BaSrPdSi (R3m)

BaSrPdSi was built from BaSrPdAl (R3m) by replacing Al by Si.

How was it computed?
The geometry is from r2SCAN (our DFT code, 500 eV cutoff) under symmetry constraints. Values from the hybrid HSE06 (our DFT code) follow a separate relaxation.

Computing times, on virtual CPUs of a shared AMD EPYC server
Method | k-points | One run
r2SCAN (our DFT code) | 10×10×10 | 1.7 min on 1 CPU
mBEEF (VASP) | 10×10×10 | not given
r2SCAN+SOC (our DFT code) | 10×10×10 | 1.9 min on 2 CPUs
HSE06 (our DFT code) | 8×8×8 | 57 s on 6 CPUs
One run is the wall time to compute the 4-atom cell from scratch, at fixed geometry with those k-points, plus any analysis of its bands, orbitals and charges, which differs between methods.

The plasma energy is the unscreened one, from the bands' slopes on the Fermi surface, which was sampled on a fine grid of its own, and not on the k-mesh. It is not the plasmon's energy, which is shifted by transitions between bands. Among metals that have been measured, Drude fits to optical data mostly come within 10% of such values for simple and noble metals. They are up to about 40% lower for transition metals and their compounds, and lower still for strongly correlated ones. The mean over directions is a root mean square, and can be far from the value in any one direction: here the values in the basal plane and along c differ by a factor of up to 3.4. The resistivity is only the part that phonons cause in a perfect, ordered crystal, by the Boltzmann equation with harmonic phonons and no thermal expansion. In tests, half of 74 compounds measured 1.1 to 2 times r2SCAN's value, or 1.2 to 2.1 times PBEsol's, in part from their defects. A quarter measured more, carbides often several times as much, and a few about a third less than was computed. The mean over directions is the inverse of the mean conductivity, and is near a polycrystal's value. HSE06 tends to make a metal's bands too wide and its moments too large, so a GGA is often nearer to measurement.

What does the calculation predict?
Formation energy (eV/atom): r2SCAN gives −0.605, HSE06 gives −0.623
Volume per atom (Å³): r2SCAN gives 35.74, HSE06 gives 35.87
Resistivity from phonons at 300 K (mean over directions), in μΩ cm: r2SCAN gives 58.2
Drude plasma energy (mean over directions), in eV: r2SCAN gives 2.65

It has no band gap in r2SCAN. It has none in HSE06 either.

What is known of its stability?
At 0 K, r2SCAN finds no imaginary vibration in a supercell of 256 atoms, though the machine-learned potential PET-OMat-S finds almost no stiffness against one strain.

Where are the atoms?
data_BaSrPdSi
_symmetry_space_group_name_H-M 'R3m'
_symmetry_Int_Tables_number 160
_cell_length_a 4.382
_cell_length_b 4.382
_cell_length_c 25.789
_cell_angle_alpha 90
_cell_angle_beta 90
_cell_angle_gamma 120
loop_
_atom_site_label
_atom_site_fract_x
_atom_site_fract_y
_atom_site_fract_z
Si1 0 0 0.4236
Sr1 0 0 0.167
Pd1 0 0 0.7572
Ba1 0 0 0.0066